Computed properties of LaYAuPd (F-43m)

This crystal was modelled from LaYIrPd (F-43m) by replacing Ir by Au.

Method
We optimised the atoms and lattice with plane-wave r2SCAN in our DFT code, keeping the symmetry. For comparison we relaxed it with PBEsol (our DFT code).

Computing times, on virtual CPUs of a shared AMD EPYC server
Method | k-points | One run
r2SCAN (our DFT code) | 10×10×10 | 34 s on 1 CPU
PBEsol (our DFT code) | 10×10×10 | 22 s on 1 CPU
OFR2 (VASP) | 10×10×10 | not given
SCAN (VASP) | 10×10×10 | not given
HSE06 (our DFT code) | 8×8×8 | 26 s on 6 CPUs
One run is the wall time to compute the 4-atom cell from scratch, at fixed geometry with those k-points, plus any analysis of its bands, orbitals and charges, which differs between methods.

A machine-learned potential finds that this structure, once disturbed, distorts and gains at least 73 meV per atom. The plasma energy is the unscreened one, from the bands' slopes on the Fermi surface, which was sampled on a fine grid of its own, and not on the k-mesh. It is not the plasmon's energy, which is shifted by transitions between bands. Among metals that have been measured, Drude fits to optical data mostly come within 10% of such values for simple and noble metals. They are up to about 40% lower for transition metals and their compounds, and lower still for strongly correlated ones. Spin-orbit coupling can matter with Au: in tests on metals with 5d elements, it lowered the plasma energy by 5% typically and 17% at most. The product ρλ of resistivity and mean free path follows from the Fermi surface alone, which was sampled on a fine grid of its own, and not on the k-mesh. It assumes one mean free path λ for all electrons, and gives neither ρ nor λ by itself. The smaller it is, the less resistivity a thin film's or wire's surfaces add. As a guide to real films it is rough: among metals that have been measured, fits to resistivity against thickness match it for some, and are larger for most, at times tenfold. Spin-orbit coupling can matter with Au: in tests on W and Pt, it raised ρλ by 10 to 25%.

Structure
The crystal is cubic, F-43m (No. 216), with a = 7.283 Å. Its sites are Y 4b (0, 0, 1/2); Pd 4d (1/4, 1/4, 3/4); La 4a (0, 0, 0); Au 4c (1/4, 1/4, 1/4).

Stability
At 0 K, PBEsol finds no imaginary vibration at the zone centre, though the machine-learned potential PET-OMat-S finds it unstable, with imaginary vibration in a supercell of 32 atoms (down to 28i cm⁻¹).

Properties
Property | Method and value
Formation energy (eV/atom) | r2SCAN gives −0.823, PBEsol gives −0.750
Volume per atom (Å³) | r2SCAN gives 24.14, PBEsol gives 23.26
Drude plasma energy (mean over directions), in eV | r2SCAN gives 5.18, PBEsol gives 5.08
Resistivity times mean free path, ρλ (mean over directions), in 10⁻¹⁶ Ω m² | r2SCAN gives 10.5, PBEsol gives 10.0

It has no band gap in r2SCAN. It has none in HSE06 either.